Crystal record: Sn2C3Si3 (R3m)

Sn2C3Si3 was derived from Sn2Ge3Si3 (R3m; itself made from Ge by substitution) by replacing Ge by C.

PBEsol: plane-wave DFT (VASP), gave the structure
PET-OMat-S: machine-learned potential, relaxed for itself

Computing times, on virtual CPUs of a shared server
Method | k-points | One run
PBEsol (VASP) | 11×11×11 | 2.6 min on 4 CPUs
SCAN (VASP) | 11×11×11 | 4.8 min on 8 CPUs
PET-OMat-S | n/a | under 1 s on 1 CPU
One run is the wall time to compute the 8-atom cell from scratch, at fixed geometry with those k-points, plus any analysis of its bands, orbitals and charges, which differs between methods.

A machine-learned potential finds that this structure, once disturbed, distorts and gains at least 446 meV per atom. The density of states is a broadened average over interpolated bands, and can be 20% or more from the value at the Fermi level itself. The formation energy's elemental references include diamond-cubic C.

data_Sn2C3Si3
_symmetry_space_group_name_H-M 'R3m'
_symmetry_Int_Tables_number 160
_cell_length_a 3.603
_cell_length_b 3.603
_cell_length_c 35.436
_cell_angle_alpha 90
_cell_angle_beta 90
_cell_angle_gamma 120
loop_
_atom_site_label
_atom_site_fract_x
_atom_site_fract_y
_atom_site_fract_z
Si1 0 0 0.0131
Si2 0 0 0.3203
Si3 0 0 0.5428
C1 0 0 0.4909
C2 0 0 0.8146
C3 0 0 0.066
Sn1 0 0 0.2485
Sn2 0 0 0.7539

Method | Formation energy (eV/atom) | Volume per atom (Å³) | Density of states at E_F (states/eV per atom)
PBEsol | 1.132 | 16.60 | 0.24
PET-OMat-S | 1.106 | 17.03 | n/a

It has no band gap in PBEsol.

At 0 K, PET-OMat-S finds it unstable, with imaginary vibration at the zone centre (down to 298i cm⁻¹). In PBEsol it is unstable against its elements.